Relaxed structures: Ir2Cu3Al3

Films of Ir2Cu3Al3 with (11-20) faces were cut to different thicknesses. Each has the bulk's composition, and bare surfaces. Indices refer to the conventional cell of the ordered crystal (P3m1). The in-plane lattice was held at the bulk's, and all atoms relaxed.

The (11-20) surface of Ir2Cu3Al3 (P3m1), 4.2 Å film, relaxed in r2SCAN:
16
Lattice="7.6169 0 0 0 7.2091 0 0 0 15.076" pbc="T T F"
Al 1.122 3.272 6.328
Al 6.011 3.728 6.371
Cu 0.651 6.027 6.365
Cu 7.061 1.23 6.549
Cu 4.549 1.192 6.629
Ir 5.762 6.153 6.629
Al 3.337 6.196 6.768
Ir 1.974 1.04 6.961
Ir 1.974 4.644 8.115
Al 3.337 2.591 8.308
Ir 5.762 2.548 8.447
Cu 4.549 4.796 8.447
Cu 7.061 4.834 8.527
Al 6.011 0.123 8.705
Cu 0.651 2.423 8.711
Al 1.122 6.876 8.748

The (11-20) surface of Ir2Cu3Al3 (P3m1), 4.2 Å film, relaxed in PBEsol:
16
Lattice="7.587 0 0 0 7.1907 0 0 0 15.076" pbc="T T F"
Al 1.063 3.318 6.361
Al 5.839 3.639 6.383
Cu 0.701 6.052 6.352
Cu 4.563 1.185 6.636
Cu 7.056 1.195 6.608
Ir 5.783 6.095 6.582
Al 3.354 6.197 6.754
Ir 1.989 1.082 6.947
Ir 1.989 4.678 8.129
Al 3.354 2.602 8.322
Cu 4.563 4.78 8.44
Ir 5.783 2.5 8.494
Cu 7.056 4.79 8.468
Al 5.839 0.044 8.693
Cu 0.701 2.456 8.724
Al 1.063 6.913 8.715

The (11-20) surface of Ir2Cu3Al3 (P3m1), 6.2 Å film, relaxed in r2SCAN:
24
Lattice="7.6169 0 0 0 7.2091 0 0 0 17.152" pbc="T T F"
Ir 5.735 6.085 6.433
Cu 4.562 1.188 6.528
Al 1.388 3.533 6.534
Cu 0.672 5.997 6.533
Ir 2.024 1.141 6.582
Al 5.971 3.674 6.587
Cu 7.087 1.164 6.675
Al 3.313 6.12 6.746
Al 1.331 0.069 8.576
Al 3.083 2.344 8.576
Ir 5.552 2.3 8.576
Cu 0.508 2.506 8.576
Cu 4.582 4.75 8.576
Ir 2.041 4.843 8.576
Cu 7.065 4.841 8.576
Al 5.736 7.055 8.576
Al 3.313 6.12 10.406
Cu 7.087 1.164 10.477
Ir 2.024 1.141 10.57
Cu 4.562 1.188 10.624
Al 1.388 3.533 10.618
Al 5.971 3.674 10.565
Cu 0.672 5.997 10.619
Ir 5.735 6.085 10.719

The (11-20) surface of Ir2Cu3Al3 (P3m1), 6.2 Å film, relaxed in PBEsol:
24
Lattice="7.587 0 0 0 7.1907 0 0 0 17.152" pbc="T T F"
Ir 5.73 6.067 6.432
Cu 4.551 1.181 6.54
Al 1.39 3.537 6.519
Cu 0.681 5.991 6.529
Ir 2.02 1.147 6.59
Al 5.884 3.655 6.566
Cu 7.063 1.149 6.687
Al 3.305 6.111 6.751
Al 1.291 0.068 8.576
Al 3.102 2.335 8.576
Ir 5.572 2.3 8.576
Cu 0.543 2.501 8.576
Cu 4.555 4.728 8.576
Ir 2.021 4.834 8.576
Cu 7.026 4.814 8.576
Al 5.685 7.032 8.576
Al 3.305 6.111 10.401
Cu 7.063 1.149 10.465
Ir 2.02 1.147 10.562
Cu 4.551 1.181 10.612
Al 1.39 3.537 10.633
Al 5.884 3.655 10.586
Cu 0.681 5.991 10.623
Ir 5.73 6.067 10.72

The (11-20) surface of Ir2Cu3Al3 (P3m1), 8.3 Å film, relaxed in r2SCAN:
32
Lattice="7.6169 0 0 0 7.2091 0 0 0 19.2279" pbc="T T F"
Ir 5.776 6.104 6.449
Cu 4.602 1.183 6.484
Al 5.772 3.683 6.462
Ir 2.066 1.168 6.624
Cu 7.116 1.237 6.611
Al 1.04 3.47 6.608
Cu 0.694 6.118 6.583
Al 3.369 6.146 6.734
Ir 2.035 4.817 8.448
Ir 5.63 2.333 8.486
Al 3.168 2.421 8.525
Cu 7.032 4.707 8.546
Cu 4.574 4.775 8.604
Al 5.876 7.085 8.617
Al 1.613 0.064 8.657
Cu 0.573 2.362 8.8
Cu 0.573 5.967 10.428
Cu 4.574 1.171 10.624
Al 5.876 3.481 10.611
Al 1.613 3.668 10.571
Cu 7.032 1.102 10.682
Ir 5.63 5.937 10.742
Al 3.168 6.026 10.703
Ir 2.035 1.212 10.78
Al 3.369 2.541 12.494
Cu 0.694 2.514 12.644
Ir 2.066 4.772 12.604
Cu 7.116 4.842 12.617
Al 1.04 7.074 12.62
Cu 4.602 4.788 12.744
Al 5.772 0.078 12.766
Ir 5.776 2.5 12.779

The (11-20) surface of Ir2Cu3Al3 (P3m1), 8.3 Å film, relaxed in PBEsol:
32
Lattice="7.587 0 0 0 7.1907 0 0 0 19.2279" pbc="T T F"
Al 5.627 3.657 6.449
Cu 4.6 1.164 6.501
Ir 5.779 6.069 6.454
Ir 2.072 1.197 6.638
Cu 7.102 1.202 6.635
Al 0.99 3.482 6.596
Cu 0.722 6.119 6.573
Al 3.365 6.139 6.742
Ir 2.024 4.796 8.45
Ir 5.644 2.335 8.487
Cu 7.008 4.701 8.529
Al 3.181 2.411 8.557
Cu 4.558 4.768 8.622
Al 5.853 7.072 8.617
Al 1.579 0.059 8.65
Cu 0.594 2.354 8.789
Cu 0.594 5.95 10.439
Cu 4.558 1.172 10.605
Al 5.853 3.477 10.611
Al 1.579 3.655 10.578
Cu 7.008 1.106 10.699
Ir 5.644 5.93 10.741
Al 3.181 6.006 10.671
Ir 2.024 1.2 10.778
Al 3.365 2.544 12.486
Ir 2.072 4.793 12.59
Cu 7.102 4.797 12.593
Al 0.99 7.077 12.632
Cu 0.722 2.523 12.655
Cu 4.6 4.759 12.727
Al 5.627 0.062 12.779
Ir 5.779 2.474 12.774

The (11-20) surface of Ir2Cu3Al3 (P3m1), 10.4 Å film, relaxed in r2SCAN:
40
Lattice="7.6169 0 0 0 7.2091 0 0 0 21.3039" pbc="T T F"
Cu 4.561 1.215 6.499
Al 5.923 3.719 6.477
Cu 0.659 6.017 6.545
Ir 5.737 6.138 6.45
Ir 2.012 1.109 6.637
Cu 7.093 1.236 6.642
Al 1.152 3.442 6.615
Al 3.328 6.146 6.76
Al 3.149 2.377 8.48
Ir 5.617 2.383 8.503
Ir 2.039 4.817 8.507
Cu 4.579 4.778 8.554
Cu 7.05 4.811 8.56
Al 5.769 7.159 8.586
Al 1.358 0.02 8.651
Cu 0.553 2.472 8.849
Cu 7.074 1.05 10.652
Ir 2.102 1.212 10.652
Cu 4.608 1.213 10.652
Al 6.002 3.503 10.652
Al 1.835 3.653 10.652
Cu 0.656 5.891 10.652
Ir 5.68 5.927 10.652
Al 3.229 6.055 10.652
Cu 0.553 2.472 12.455
Al 1.358 0.02 12.653
Cu 4.579 4.778 12.75
Cu 7.05 4.811 12.744
Al 5.769 7.159 12.718
Al 3.149 2.377 12.824
Ir 5.617 2.383 12.801
Ir 2.039 4.817 12.797
Al 3.328 6.146 14.544
Ir 2.012 1.109 14.667
Cu 7.093 1.236 14.662
Al 1.152 3.442 14.689
Cu 4.561 1.215 14.805
Al 5.923 3.719 14.827
Cu 0.659 6.017 14.759
Ir 5.737 6.138 14.854

The (11-20) surface of Ir2Cu3Al3 (P3m1), 10.4 Å film, relaxed in PBEsol:
40
Lattice="7.587 0 0 0 7.1907 0 0 0 21.3039" pbc="T T F"
Cu 4.55 1.201 6.515
Al 5.764 3.68 6.461
Cu 0.685 6.029 6.536
Ir 5.739 6.101 6.455
Al 1.103 3.448 6.622
Ir 2.005 1.13 6.658
Cu 7.065 1.201 6.663
Al 3.326 6.137 6.774
Al 3.172 2.372 8.486
Ir 5.643 2.375 8.512
Ir 2.018 4.816 8.509
Cu 7.014 4.808 8.522
Cu 4.55 4.75 8.592
Al 5.682 7.133 8.588
Al 1.295 0.029 8.659
Cu 0.582 2.487 8.873
Cu 7.06 1.031 10.652
Ir 2.101 1.202 10.652
Cu 4.604 1.228 10.652
Al 6.052 3.495 10.652
Al 1.904 3.645 10.652
Cu 0.678 5.844 10.652
Ir 5.702 5.91 10.652
Al 3.249 6.065 10.652
Cu 0.582 2.487 12.431
Al 1.295 0.029 12.645
Cu 4.55 4.75 12.712
Al 5.682 7.133 12.716
Al 3.172 2.372 12.818
Ir 5.643 2.375 12.792
Ir 2.018 4.816 12.795
Cu 7.014 4.808 12.782
Al 3.326 6.137 14.529
Ir 2.005 1.13 14.646
Cu 7.065 1.201 14.64
Al 1.103 3.448 14.682
Cu 4.55 1.201 14.789
Al 5.764 3.68 14.843
Cu 0.685 6.029 14.768
Ir 5.739 6.101 14.849
